Relaxed structures: K2SeBr6

A uniaxial stress strained K2SeBr6 along [110]. Positive strain is tensile. The atoms and the rest of the lattice relaxed, so that the only stress is the imposed one.

K2SeBr6 (Fm-3m), unstable to distortion according to a learned potential, relaxed in LDA (VASP):
{"group": "Fm-3m", "cell": {"a": 10.093}, "sites": [["Br", "24e", 0, 0, 0.2522], ["K", "8c", 0.25, 0.25, 0.25], ["Se", "4a", 0, 0, 0]]}

K2SeBr6 (Fm-3m), -2% uniaxial strain along [110], relaxed in LDA (VASP):
{"group": "Immm", "cell": {"a": 6.994, "b": 7.145, "c": 10.201}, "sites": [["Br", "4i", 0, 0, 0.2497], ["Br", "8n", 0.2447, 0.2471, 0.5], ["K", "4j", 0, 0.5, 0.2485], ["Se", "2a", 0, 0, 0]]}

K2SeBr6 (Fm-3m), -1% uniaxial strain along [110], relaxed in LDA (VASP):
{"group": "Immm", "cell": {"a": 7.066, "b": 7.14, "c": 10.147}, "sites": [["Br", "4i", 0, 0, 0.251], ["Br", "8n", 0.2462, 0.2475, 0.5], ["K", "4j", 0, 0.5, 0.2493], ["Se", "2a", 0, 0, 0]]}

K2SeBr6 (Fm-3m), +1% uniaxial strain along [110], relaxed in LDA (VASP):
{"group": "Immm", "cell": {"a": 7.135, "b": 7.209, "c": 10.035}, "sites": [["Br", "4i", 0, 0, 0.2536], ["Br", "8n", 0.2481, 0.2496, 0.5], ["K", "4j", 0, 0.5, 0.2493], ["Se", "2a", 0, 0, 0]]}

K2SeBr6 (Fm-3m), +2% uniaxial strain along [110], relaxed in LDA (VASP):
{"group": "Immm", "cell": {"a": 7.135, "b": 7.28, "c": 9.97}, "sites": [["Br", "4i", 0, 0, 0.2551], ["Br", "8n", 0.2484, 0.2514, 0.5], ["K", "4j", 0, 0.5, 0.2488], ["Se", "2a", 0, 0, 0]]}

K2SeBr6 (Fm-3m), +2% uniaxial strain along [110], other dimensions held, relaxed in LDA (VASP):
{"group": "Immm", "cell": {"a": 7.137, "b": 7.28, "c": 10.093}, "sites": [["Br", "4i", 0, 0, 0.2526], ["Br", "8n", 0.2482, 0.2511, 0.5], ["K", "4j", 0, 0.5, 0.2488], ["Se", "2a", 0, 0, 0]]}
